Relaxed structures: MoReP2Cl2

Biaxial strain was applied to MoReP2Cl2 in the (100) plane. Positive strain is tensile. Indices refer to the conventional cell of the ordered crystal (Cm). The atoms and the rest of the lattice relaxed, so that the only stress is the imposed one.

MoReP2Cl2 (Cm), -1.5% biaxial strain in the (100) plane, relaxed in PBE+D3(BJ) (VASP):
{"group": "Cm", "cell": {"a": 12.615, "b": 3.103, "c": 5.32, "beta": 99.41}, "sites": [["Cl", "2a", 0.1352, 0, 0.7223], ["Cl", "2a", 0.3559, 0, 0.121], ["Mo", "2a", 0.499, 0, 0.4903], ["P", "2a", 0.1313, 0.5, 0.2077], ["P", "2a", 0.3728, 0.5, 0.6184], ["Re", "2a", 0.0037, 0, 0.0063]]}

MoReP2Cl2 (Cm), -3% biaxial strain in the (100) plane, relaxed in PBE+D3(BJ) (VASP):
{"group": "Cm", "cell": {"a": 12.747, "b": 3.056, "c": 5.239, "beta": 99.19}, "sites": [["Cl", "2a", 0.1435, 0.5, 0.8797], ["Cl", "2a", 0.3648, 0.5, 0.2782], ["Mo", "2a", 0.0014, 0.5, 0.5095], ["P", "2a", 0.1282, 0, 0.3814], ["P", "2a", 0.368, 0, 0.791], ["Re", "2a", 0.4962, 0.5, 0.9943]]}

MoReP2Cl2 (Cm), -4.5% biaxial strain in the (100) plane, relaxed in PBE+D3(BJ) (VASP):
{"group": "Cm", "cell": {"a": 12.9, "b": 3.009, "c": 5.158, "beta": 98.85}, "sites": [["Cl", "2a", 0.1425, 0.5, 0.8795], ["Cl", "2a", 0.3644, 0.5, 0.279], ["Mo", "2a", 0.0018, 0.5, 0.5084], ["P", "2a", 0.1292, 0, 0.3809], ["P", "2a", 0.368, 0, 0.7905], ["Re", "2a", 0.4962, 0.5, 0.9958]]}

MoReP2Cl2 (Cm), -4.5% biaxial strain in the (100) plane, other dimensions held, relaxed in PBE+D3(BJ) (VASP):
{"group": "Cm", "cell": {"a": 12.485, "b": 3.009, "c": 5.159, "beta": 99.23}, "sites": [["Cl", "2a", 0.1456, 0.5, 0.8824], ["Cl", "2a", 0.3607, 0.5, 0.2781], ["Mo", "2a", 0.0023, 0.5, 0.5079], ["P", "2a", 0.1336, 0, 0.3829], ["P", "2a", 0.3639, 0, 0.7869], ["Re", "2a", 0.4959, 0.5, 0.9958]]}
